Crystal record: HfV2O6 (C222)

This crystal was built from HfTi2O6 (C2; itself made from TiO2 by substitution) by replacing Ti by V.

Quantum ESPRESSO relaxed the cell in PBE, with GBRV 1.5 ultrasoft PBE pseudopotentials, cutoffs of 45 Ry for the orbitals and 360 Ry for the density, and Gaussian smearing of 0.1 eV. A copy was also relaxed with the machine-learned potential PET-OMat-S.

Computing times, on virtual CPUs of a shared server
Method | k-points | One run
PBE (Quantum ESPRESSO) | 7×7×5 | 2.9 min on 8 CPUs
r2SCAN (VASP) | 7×7×5 | not given
PET-OMat-S | n/a | under 1 s on 1 CPU
One run is the wall time to compute the 9-atom cell from scratch, at fixed geometry with those k-points, plus any analysis of its bands, orbitals and charges, which differs between methods.

The density of states is a broadened average over interpolated bands, and can be 20% or more from the value at the Fermi level itself. PBE often misses the gap of magnetic compounds like this one. Bulk HfV2O6 was computed with parallel spins. At its relaxed geometry under PBE, one antiparallel start ends about 115 meV per magnetic atom higher, and no other order was tried.

The crystal is orthorhombic, C222 (No. 21), with a = 5.646 Å, b = 10.299 Å, c = 6.411 Å. Its sites are O 4h (0, 0.2240, 1/2), 8l (0.195, 0.6117, 0.177); V 4k (1/4, 1/4, 0.663); Hf 2b (0, 1/2, 0).

Property | Method and value
Formation energy (eV/atom) | PBE gives −2.627
Spin moment per atom (μB) | PBE gives 0.22
Volume per atom (Å³) | PBE gives 20.71, PET-OMat-S gives 20.69
Bulk modulus (GPa) | PET-OMat-S gives 12
Density of states at E_F (states/eV per atom) | PBE gives 0.24

It has no band gap in PBE, and the states at the Fermi level are mainly V d. Local-orbital PBE in the program CP2K has no result, as its relaxation didn't settle in 14 steps.

At 0 K, PET-OMat-S finds no imaginary vibration in a supercell of 72 atoms.